Relaxed structures: CsSbP2

In CsSbP2, every Cs atom was replaced by Na, K or Rb. Each began in the structure of CsSbP2, and the atoms and the lattice relaxed within its symmetry.

RbSbP2 (Fd-3m), held on the lattice of CsSbP2, relaxed in PBE (GPAW):
{"group": "Fd-3m", "origin": 2, "cell": {"a": 11.5}, "sites": [["P", "16c", 0, 0, 0], ["Rb", "8b", 0.125, 0.125, 0.625], ["Sb", "8a", 0.125, 0.125, 0.125]]}
